PdPtSe3S (P1)

This crystal was derived from Pd2Se3S (Pc; itself made from PdSe2 by substitution) by replacing 50% of the Pd by Pt in an ordered pattern.

How was it computed?
We optimised the atoms and lattice with plane-wave PBEsol in VASP. We then ran the hybrid HSE06 (VASP) and r2SCAN (VASP) on the result.

Computing times, on virtual CPUs of a shared Intel Xeon server
Method | k-points | One run
PBEsol (VASP) | 4×5×5 | 4.4 min on 2 CPUs
r2SCAN (VASP) | 4×5×5 | 5.2 min on 4 CPUs
HSE06 (VASP) | 2×3×3 | 4.7 min on 16 CPUs
One run is the wall time to compute the 12-atom cell from scratch, at fixed geometry with those k-points, plus any analysis of its bands, orbitals and charges, which differs between methods.

Spin-orbit coupling is left out of the properties listed below, though the crystal holds Pt. The formation energy's elemental references include the S8 molecule.

What does the calculation predict?
Property | Method and value
Band gap (eV) | PBEsol gives 0.18, HSE06 gives 0.99, r2SCAN gives 0.34
Formation energy (eV/atom) | PBEsol gives −0.278
Volume per atom (Å³) | PBEsol gives 21.38

The machine-learned potential SevenNet-0 has no result, as it relaxes the crystal to another structure.

Where are the atoms?
The crystal is triclinic (P1). Its primitive cell in extended XYZ format, in Å:
12
Lattice="7.8866 -0.0691 0.096 0.0357 -5.6399 -0.0009 -0.0712 0.0004 -5.7696" pbc="T T T"
S 4.614 -2.095 -0.654
S 4.592 -3.616 -3.562
Se 0.705 -3.615 -5.084
Se 7.045 -0.86 -3.451
Se 3.3 -4.875 -2.17
Se 3.242 -0.824 -5.05
Se 0.724 -2.032 -2.201
Se 7.102 -4.92 -0.57
Pt 3.965 -4.218 -5.712
Pt 7.849 -4.301 -2.779
Pd 3.994 -1.483 -2.825
Pd 7.79 -1.483 -5.664